Relaxed structures: Ag6AsPS6

In Ag6AsPS6, every As atom was replaced by Sb or Bi. Each began in the structure of Ag6AsPS6, and the atoms and the lattice relaxed within its symmetry.

Ag6AsPS6 (R3), relaxed in rSCAN (VASP):
{"group": "R3", "cell": {"a": 10.577, "c": 9.272}, "sites": [["Ag", "9b", 0.0836, 0.7034, 0.8249], ["Ag", "9b", 0.0855, 0.3656, 0.3096], ["As", "3a", 0, 0, 0.8668], ["P", "3a", 0, 0, 0.3807], ["S", "9b", 0.0987, 0.8905, 0.4858], ["S", "9b", 0.0996, 0.2182, 0.9851]]}

Ag6AsPS6 (R3), relaxed in PBEsol+D3(BJ) (SIESTA) (doubtful: it relaxed to a cell whose proportions differ from the given one's by over 8%):
{"group": "R3", "cell": {"a": 10.487, "c": 8.042}, "sites": [["Ag", "9b", 0.0908, 0.3682, 0.311], ["Ag", "9b", 0.0982, 0.708, 0.8329], ["As", "3a", 0, 0, 0.8301], ["P", "3a", 0, 0, 0.3583], ["S", "9b", 0.0747, 0.8697, 0.4943], ["S", "9b", 0.0767, 0.2129, 0.9869]]}

Ag6SbPS6 (R3), relaxed in rSCAN (VASP):
{"group": "R3", "cell": {"a": 10.712, "c": 9.28}, "sites": [["Ag", "9b", 0.0818, 0.6953, 0.8323], ["Ag", "9b", 0.0855, 0.3582, 0.3024], ["P", "3a", 0, 0, 0.384], ["S", "9b", 0.101, 0.894, 0.4877], ["S", "9b", 0.104, 0.2288, 0.9868], ["Sb", "3a", 0, 0, 0.8521]]}

Ag6SbPS6 (R3), relaxed in PBEsol+D3(BJ) (SIESTA):
{"group": "R3", "cell": {"a": 10.464, "c": 8.31}, "sites": [["Ag", "9b", 0.0933, 0.3629, 0.3011], ["Ag", "9b", 0.1095, 0.71, 0.837], ["P", "3a", 0, 0, 0.367], ["S", "9b", 0.0776, 0.8692, 0.4964], ["S", "9b", 0.082, 0.2231, 0.9927], ["Sb", "3a", 0, 0, 0.815]]}

Ag6BiPS6 (R3), relaxed in rSCAN (VASP):
{"group": "R3", "cell": {"a": 10.977, "c": 8.827}, "sites": [["Ag", "9b", 0.0811, 0.3419, 0.2927], ["Ag", "9b", 0.0817, 0.6971, 0.8301], ["Bi", "3a", 0, 0, 0.8369], ["P", "3a", 0, 0, 0.3915], ["S", "9b", 0.1, 0.5372, 0.6547], ["S", "9b", 0.1009, 0.2018, 0.5009]]}

Ag6BiPS6 (R3), relaxed in PBEsol+D3(BJ) (SIESTA):
{"group": "R3", "cell": {"a": 10.575, "c": 8.246}, "sites": [["Ag", "9b", 0.0901, 0.3538, 0.294], ["Ag", "9b", 0.1103, 0.71, 0.8367], ["Bi", "3a", 0, 0, 0.8055], ["P", "3a", 0, 0, 0.3717], ["S", "9b", 0.0791, 0.8722, 0.5031], ["S", "9b", 0.0851, 0.2287, 0.995]]}
